Trigonal ScInSb2Te6 from first principles

This crystal was built from ScBiSb2Te6 (R3m; itself made from BiSb3Te6 by substitution) by replacing Bi by In.

Method
The geometry is from r2SCAN+rVV10 (our DFT code, 500 eV cutoff) under symmetry constraints. Values from rVV10 (our DFT code) and SCAN+rVV10 (VASP) follow a separate relaxation.

Computing times, on virtual CPUs of a shared AMD EPYC server
Method | k-points | One run
r2SCAN+rVV10 (our DFT code) | 8×8×8 | 2.2 min on 2 CPUs
rVV10 (our DFT code) | 8×8×8 | 2.9 min on 1 CPU
rSCAN (VASP) | 8×8×8 | not given
SCAN+rVV10 (VASP) | 8×8×8 | not given
One run is the wall time to compute the 10-atom cell from scratch, at fixed geometry with those k-points, plus any analysis of its bands, orbitals and charges, which differs between methods.

SCAN+rVV10 is the meta-GGA SCAN with nonlocal correlation for dispersion forces. The density of states is a broadened average over interpolated bands, and can be 20% or more from the value at the Fermi level itself.

Properties
Formation energy (eV/atom): r2SCAN+rVV10 gives −0.497, rVV10 gives −0.391, SCAN+rVV10 gives −0.434
Volume per atom (Å³): r2SCAN+rVV10 gives 31.85, rVV10 gives 32.96, SCAN+rVV10 gives 31.81
Density of states at E_F (states/eV per atom): r2SCAN+rVV10 gives 0.17, rVV10 gives 0.28, SCAN+rVV10 gives 0.19
Highest phonon at Γ (cm⁻¹): r2SCAN+rVV10 gives 234, rVV10 gives 210

It has no band gap in r2SCAN+rVV10.

Stability
At 0 K, r2SCAN+rVV10 finds a vibration that is very soft or unstable.

Structure
The crystal is trigonal (R3m). Its primitive cell in fractional coordinates:
a, b, c = 4.232, 4.232, 20.682 Å; α, β, γ = 90°, 95.87°, 120°
Sc 0.396 0.198 0.594
Sb 0.6016 0.3008 0.9023
Sb 0.3983 0.6992 0.0975
Te 0.7877 0.3938 0.1815
Te 0.7774 0.8887 0.6661
Te 0.2208 0.1104 0.3312
Te 0.2128 0.6064 0.8191
Te 0.0006 0.0003 0.0009
Te 0.0026 0.5013 0.5038
In 0.6023 0.8011 0.4034